Relaxed structures: Cr2TaNbC4

Films of Cr2TaNbC4 with (11-20) faces were cut to different thicknesses. Each has the bulk's composition, and bare surfaces. The in-plane lattice was held at the bulk's, and all atoms relaxed.

Cr2TaNbC4 (R-3m), spin-polarized, relaxed in r2SCAN:
{"group": "R-3m", "cell": {"a": 3.116, "c": 29.088}, "sites": [["C", "6c", 0, 0, 0.1226], ["C", "6c", 0, 0, 0.3765], ["Cr", "6c", 0, 0, 0.2496], ["Nb", "3b", 0, 0, 0.5], ["Ta", "3a", 0, 0, 0]]}

The (11-20) surface of Cr2TaNbC4 (R-3m), 4.6 Å film, spin-polarized, relaxed in r2SCAN:
24
Lattice="9.8617 0.0027 0 -0.9862 5.3068 0 0 0 16.0715" pbc="T T F"
C 8.434 0.604 6.47
C 5.911 2.086 6.5
C 2.964 3.224 6.5
C 0.441 4.705 6.47
Nb 4.931 0.001 6.572
Ta -0.493 2.653 6.583
Cr 2.203 1.291 6.792
Cr 6.672 4.019 6.792
Ta 0 0 8.036
C 3.594 0.609 8.036
Cr 7.125 1.317 8.036
C 0.833 2.035 8.036
Nb 4.438 2.655 8.036
C 8.043 3.275 8.036
Cr 1.751 3.993 8.036
C 5.281 4.701 8.036
Cr 2.203 1.291 9.28
Cr 6.672 4.019 9.28
Nb 4.931 0.001 9.499
Ta -0.493 2.653 9.489
C 8.434 0.604 9.602
C 5.911 2.086 9.571
C 2.964 3.224 9.571
C 0.441 4.705 9.602

The (11-20) surface of Cr2TaNbC4 (R-3m), 4.6 Å film, spin-polarized, relaxed in PBEsol:
24
Lattice="9.7057 0.0001 0 -0.972 5.2303 0 0 0 16.0715" pbc="T T F"
C 8.269 0.557 6.463
C 5.831 2.088 6.481
C 2.903 3.143 6.481
C 0.465 4.674 6.463
Nb 4.853 0 6.597
Ta -0.486 2.615 6.592
Cr 2.169 1.297 6.819
Cr 6.564 3.933 6.819
Ta 0 0 8.036
C 3.484 0.609 8.036
Cr 7.026 1.314 8.036
C 0.864 2.007 8.036
Nb 4.367 2.615 8.036
C 7.87 3.224 8.036
Cr 1.708 3.917 8.036
C 5.25 4.621 8.036
Cr 2.169 1.297 9.252
Cr 6.564 3.933 9.252
Nb 4.853 0 9.475
Ta -0.486 2.615 9.479
C 8.269 0.557 9.608
C 5.831 2.088 9.591
C 2.903 3.143 9.591
C 0.465 4.674 9.608

The (11-20) surface of Cr2TaNbC4 (R-3m), 6.1 Å film, spin-polarized, relaxed in r2SCAN:
32
Lattice="9.8617 0.0027 0 -0.9862 5.3068 0 0 0 17.6072" pbc="T T F"
C 8.463 0.699 6.525
C 5.86 1.986 6.546
C 3.015 3.323 6.546
C 0.412 4.61 6.525
Nb 4.931 0.001 6.595
Ta -0.493 2.653 6.612
Cr 2.216 1.322 6.657
Cr 6.66 3.988 6.657
Ta 0 0 7.907
Cr 7.137 1.328 7.944
Nb 4.438 2.655 7.915
Cr 1.739 3.981 7.944
C 3.559 0.619 7.977
C 0.867 2.029 7.991
C 8.009 3.28 7.991
C 5.316 4.691 7.977
C 8.502 0.627 9.616
C 5.809 2.038 9.63
C 3.066 3.272 9.63
C 0.373 4.682 9.616
Nb 4.931 0.001 9.693
Cr 2.232 1.328 9.663
Ta -0.493 2.653 9.701
Cr 6.644 3.982 9.663
Cr 7.153 1.334 10.95
Cr 1.723 3.975 10.95
Ta 0 0 10.995
Nb 4.438 2.655 11.012
C 3.508 0.67 11.061
C 0.906 1.957 11.082
C 7.97 3.352 11.082
C 5.367 4.64 11.061

The (11-20) surface of Cr2TaNbC4 (R-3m), 6.1 Å film, spin-polarized, relaxed in PBEsol:
32
Lattice="9.7057 0.0001 0 -0.972 5.2303 0 0 0 17.6072" pbc="T T F"
C 8.244 0.566 6.481
C 5.846 2.108 6.487
C 2.887 3.122 6.487
C 0.49 4.664 6.481
Nb 4.853 0 6.606
Ta -0.486 2.615 6.623
Cr 2.179 1.313 6.875
Cr 6.555 3.918 6.875
Ta 0 0 7.974
C 3.476 0.615 8.035
Cr 7.032 1.311 7.969
C 0.882 2.002 8.05
Nb 4.367 2.615 7.997
C 7.852 3.229 8.05
Cr 1.702 3.92 7.969
C 5.257 4.615 8.035
Nb 4.853 0 9.61
C 8.338 0.614 9.557
Cr 2.188 1.305 9.638
C 5.743 2 9.572
Ta -0.486 2.615 9.633
C 2.99 3.23 9.572
Cr 6.546 3.926 9.638
C 0.396 4.617 9.557
Cr 7.041 1.303 10.732
Cr 1.693 3.928 10.732
Ta 0 0 10.984
Nb 4.367 2.615 11.001
C 3.373 0.507 11.121
C 0.976 2.049 11.126
C 7.758 3.181 11.126
C 5.36 4.723 11.121

The (11-20) surface of Cr2TaNbC4 (R-3m), 7.7 Å film, spin-polarized, relaxed in r2SCAN:
40
Lattice="9.8617 0.0027 0 -0.9862 5.3068 0 0 0 19.1429" pbc="T T F"
C 8.477 0.685 6.472
C 5.871 2.008 6.497
C 3.004 3.302 6.497
C 0.399 4.625 6.472
Nb 4.931 0.001 6.577
Ta -0.493 2.653 6.591
Cr 2.223 1.338 6.667
Cr 6.652 3.971 6.667
Ta 0 0 7.953
C 3.533 0.634 7.984
Cr 7.136 1.321 7.981
C 0.891 2.016 7.996
Nb 4.438 2.655 7.976
C 7.984 3.293 7.996
Cr 1.739 3.989 7.981
C 5.342 4.676 7.984
Nb 4.931 0.001 9.571
C 8.463 0.646 9.571
Cr 2.213 1.327 9.571
C 5.857 2.012 9.571
Ta -0.493 2.653 9.571
C 3.018 3.297 9.571
Cr 6.662 3.982 9.571
C 0.413 4.664 9.571
C 0.891 2.016 11.147
C 7.984 3.293 11.147
Ta 0 0 11.19
C 3.533 0.634 11.159
Cr 7.136 1.321 11.162
Nb 4.438 2.655 11.167
Cr 1.739 3.989 11.162
C 5.342 4.676 11.159
Cr 2.223 1.338 12.476
Cr 6.652 3.971 12.476
Nb 4.931 0.001 12.566
C 5.871 2.008 12.646
Ta -0.493 2.653 12.552
C 3.004 3.302 12.646
C 8.477 0.685 12.671
C 0.399 4.625 12.671

The (11-20) surface of Cr2TaNbC4 (R-3m), 7.7 Å film, spin-polarized, relaxed in PBEsol:
40
Lattice="9.7057 0.0001 0 -0.972 5.2303 0 0 0 19.1429" pbc="T T F"
C 8.275 0.548 6.455
C 5.825 2.111 6.462
C 2.909 3.119 6.462
C 0.458 4.682 6.455
Nb 4.853 0 6.598
Ta -0.486 2.615 6.613
Cr 2.174 1.298 6.846
Cr 6.56 3.932 6.846
Cr 7.022 1.31 7.894
Cr 1.712 3.92 7.894
Ta 0 0 8.007
C 3.453 0.608 8.037
C 0.905 2 8.048
Nb 4.367 2.615 8.004
C 7.829 3.23 8.048
C 5.281 4.622 8.037
Nb 4.853 0 9.571
C 8.289 0.64 9.571
Cr 2.178 1.31 9.571
C 5.8 1.976 9.571
Ta -0.486 2.615 9.571
C 2.934 3.254 9.571
Cr 6.555 3.92 9.571
C 0.445 4.59 9.571
Ta 0 0 11.136
C 3.453 0.608 11.106
C 0.905 2 11.095
Nb 4.367 2.615 11.139
C 7.829 3.23 11.095
C 5.281 4.622 11.106
Cr 7.022 1.31 11.249
Cr 1.712 3.92 11.249
Cr 2.174 1.298 12.297
Cr 6.56 3.932 12.297
Nb 4.853 0 12.545
Ta -0.486 2.615 12.53
C 8.275 0.548 12.688
C 5.825 2.111 12.681
C 2.909 3.119 12.681
C 0.458 4.682 12.688
